Relaxed structures: HfNbTi2C4

In HfNbTi2C4, every Ti atom was replaced by V, Mo or W. Each began in the structure of HfNbTi2C4, and the atoms and the lattice relaxed within its symmetry.

HfNbTi2C4 (Cmmm), relaxed in PBEsol (our DFT code):
{"group": "Cmmm", "cell": {"a": 6.265, "b": 8.825, "c": 3.128}, "sites": [["C", "4g", 0.2448, 0, 0], ["C", "4j", 0, 0.2472, 0.5], ["Hf", "2c", 0, 0.5, 0.5], ["Nb", "2d", 0, 0, 0.5], ["Ti", "4e", 0.25, 0.25, 0]]}

HfNbTi2C4 (Cmmm), relaxed in optB88-vdW (VASP):
{"group": "Cmmm", "cell": {"a": 6.324, "b": 8.909, "c": 3.157}, "sites": [["C", "4g", 0.2447, 0, 0], ["C", "4j", 0, 0.2471, 0.5], ["Hf", "2c", 0, 0.5, 0.5], ["Nb", "2d", 0, 0, 0.5], ["Ti", "4e", 0.25, 0.25, 0]]}

HfNbTi2C4 (Cmmm), relaxed in r2SCAN+SOC (our DFT code):
{"group": "Cmmm", "cell": {"a": 6.311, "b": 8.888, "c": 3.15}, "sites": [["C", "4g", 0.245, 0, 0], ["C", "4j", 0, 0.2472, 0.5], ["Hf", "2c", 0, 0.5, 0.5], ["Nb", "2d", 0, 0, 0.5], ["Ti", "4e", 0.25, 0.25, 0]]}

HfNbTi2C4 (Cmmm), relaxed in TM (VASP):
{"group": "Cmmm", "cell": {"a": 6.289, "b": 8.864, "c": 3.14}, "sites": [["C", "4g", 0.245, 0, 0], ["C", "4j", 0, 0.2472, 0.5], ["Hf", "2c", 0, 0.5, 0.5], ["Nb", "2d", 0, 0, 0.5], ["Ti", "4e", 0.25, 0.25, 0]]}

HfNbV2C4 (Cmmm), relaxed in PBEsol (our DFT code):
{"group": "Cmmm", "cell": {"a": 6.171, "b": 8.655, "c": 3.081}, "sites": [["C", "4g", 0.2451, 0, 0], ["C", "4j", 0, 0.2475, 0.5], ["Hf", "2c", 0, 0.5, 0.5], ["Nb", "2d", 0, 0, 0.5], ["V", "4e", 0.25, 0.25, 0]]}

HfNbV2C4 (Cmmm), relaxed in r2SCAN+SOC (our DFT code):
{"group": "Cmmm", "cell": {"a": 6.211, "b": 8.717, "c": 3.101}, "sites": [["C", "4g", 0.2453, 0, 0], ["C", "4j", 0, 0.2476, 0.5], ["Hf", "2c", 0, 0.5, 0.5], ["Nb", "2d", 0, 0, 0.5], ["V", "4e", 0.25, 0.25, 0]]}

HfNbV2C4 (Cmmm), relaxed in TM (VASP):
{"group": "Cmmm", "cell": {"a": 6.193, "b": 8.693, "c": 3.093}, "sites": [["C", "4g", 0.2452, 0, 0], ["C", "4j", 0, 0.2475, 0.5], ["Hf", "2c", 0, 0.5, 0.5], ["Nb", "2d", 0, 0, 0.5], ["V", "4e", 0.25, 0.25, 0]]}

HfNbMo2C4 (Cmmm), unstable to distortion according to a learned potential, relaxed in PBEsol (our DFT code):
{"group": "Cmmm", "cell": {"a": 6.269, "b": 8.834, "c": 3.124}, "sites": [["C", "4g", 0.2459, 0, 0], ["C", "4j", 0, 0.2475, 0.5], ["Hf", "2c", 0, 0.5, 0.5], ["Mo", "4e", 0.25, 0.25, 0], ["Nb", "2d", 0, 0, 0.5]]}

HfNbMo2C4 (Cmmm), unstable to distortion according to a learned potential, relaxed in r2SCAN+SOC (our DFT code):
{"group": "Cmmm", "cell": {"a": 6.309, "b": 8.896, "c": 3.145}, "sites": [["C", "4g", 0.2462, 0, 0], ["C", "4j", 0, 0.2476, 0.5], ["Hf", "2c", 0, 0.5, 0.5], ["Mo", "4e", 0.25, 0.25, 0], ["Nb", "2d", 0, 0, 0.5]]}

HfNbMo2C4 (Cmmm), unstable to distortion according to a learned potential, relaxed in TM (VASP):
{"group": "Cmmm", "cell": {"a": 6.287, "b": 8.867, "c": 3.133}, "sites": [["C", "4g", 0.2461, 0, 0], ["C", "4j", 0, 0.2476, 0.5], ["Hf", "2c", 0, 0.5, 0.5], ["Mo", "4e", 0.25, 0.25, 0], ["Nb", "2d", 0, 0, 0.5]]}

HfNbW2C4 (Cmmm), unstable to distortion according to a learned potential, relaxed in PBEsol (our DFT code):
{"group": "Cmmm", "cell": {"a": 6.267, "b": 8.827, "c": 3.128}, "sites": [["C", "4g", 0.2464, 0, 0], ["C", "4j", 0, 0.2479, 0.5], ["Hf", "2c", 0, 0.5, 0.5], ["Nb", "2d", 0, 0, 0.5], ["W", "4e", 0.25, 0.25, 0]]}

HfNbW2C4 (Cmmm), unstable to distortion according to a learned potential, relaxed in optB88-vdW (VASP):
{"group": "Cmmm", "cell": {"a": 6.33, "b": 8.915, "c": 3.159}, "sites": [["C", "4g", 0.2466, 0, 0], ["C", "4j", 0, 0.2479, 0.5], ["Hf", "2c", 0, 0.5, 0.5], ["Nb", "2d", 0, 0, 0.5], ["W", "4e", 0.25, 0.25, 0]]}

HfNbW2C4 (Cmmm), unstable to distortion according to a learned potential, relaxed in r2SCAN+SOC (our DFT code):
{"group": "Cmmm", "cell": {"a": 6.305, "b": 8.873, "c": 3.145}, "sites": [["C", "4g", 0.2468, 0, 0], ["C", "4j", 0, 0.2481, 0.5], ["Hf", "2c", 0, 0.5, 0.5], ["Nb", "2d", 0, 0, 0.5], ["W", "4e", 0.25, 0.25, 0]]}

HfNbW2C4 (Cmmm), unstable to distortion according to a learned potential, relaxed in TM (VASP):
{"group": "Cmmm", "cell": {"a": 6.282, "b": 8.849, "c": 3.135}, "sites": [["C", "4g", 0.2467, 0, 0], ["C", "4j", 0, 0.2481, 0.5], ["Hf", "2c", 0, 0.5, 0.5], ["Nb", "2d", 0, 0, 0.5], ["W", "4e", 0.25, 0.25, 0]]}

HfNbW2C4 (Cmmm), held on the lattice of HfNbTi2C4, relaxed in r2SCAN (our DFT code):
{"group": "Cmmm", "cell": {"a": 6.311, "b": 8.891, "c": 3.151}, "sites": [["C", "4g", 0.2466, 0, 0], ["C", "4j", 0, 0.248, 0.5], ["Hf", "2c", 0, 0.5, 0.5], ["Nb", "2d", 0, 0, 0.5], ["W", "4e", 0.25, 0.25, 0]]}

HfNbW2C4 (Cmmm), held on the lattice of HfNbTi2C4, relaxed in PBEsol (our DFT code):
{"group": "Cmmm", "cell": {"a": 6.265, "b": 8.824, "c": 3.128}, "sites": [["C", "4g", 0.2464, 0, 0], ["C", "4j", 0, 0.2479, 0.5], ["Hf", "2c", 0, 0.5, 0.5], ["Nb", "2d", 0, 0, 0.5], ["W", "4e", 0.25, 0.25, 0]]}

HfNbW2C4 (Cmmm), held on the lattice of HfNbTi2C4, relaxed in r2SCAN+SOC (our DFT code):
{"group": "Cmmm", "cell": {"a": 6.311, "b": 8.888, "c": 3.15}, "sites": [["C", "4g", 0.2468, 0, 0], ["C", "4j", 0, 0.248, 0.5], ["Hf", "2c", 0, 0.5, 0.5], ["Nb", "2d", 0, 0, 0.5], ["W", "4e", 0.25, 0.25, 0]]}

HfNbW2C4 (Cmmm), held on the lattice of HfNbTi2C4, relaxed in TM (VASP):
{"group": "Cmmm", "cell": {"a": 6.289, "b": 8.864, "c": 3.14}, "sites": [["C", "4g", 0.2467, 0, 0], ["C", "4j", 0, 0.2481, 0.5], ["Hf", "2c", 0, 0.5, 0.5], ["Nb", "2d", 0, 0, 0.5], ["W", "4e", 0.25, 0.25, 0]]}
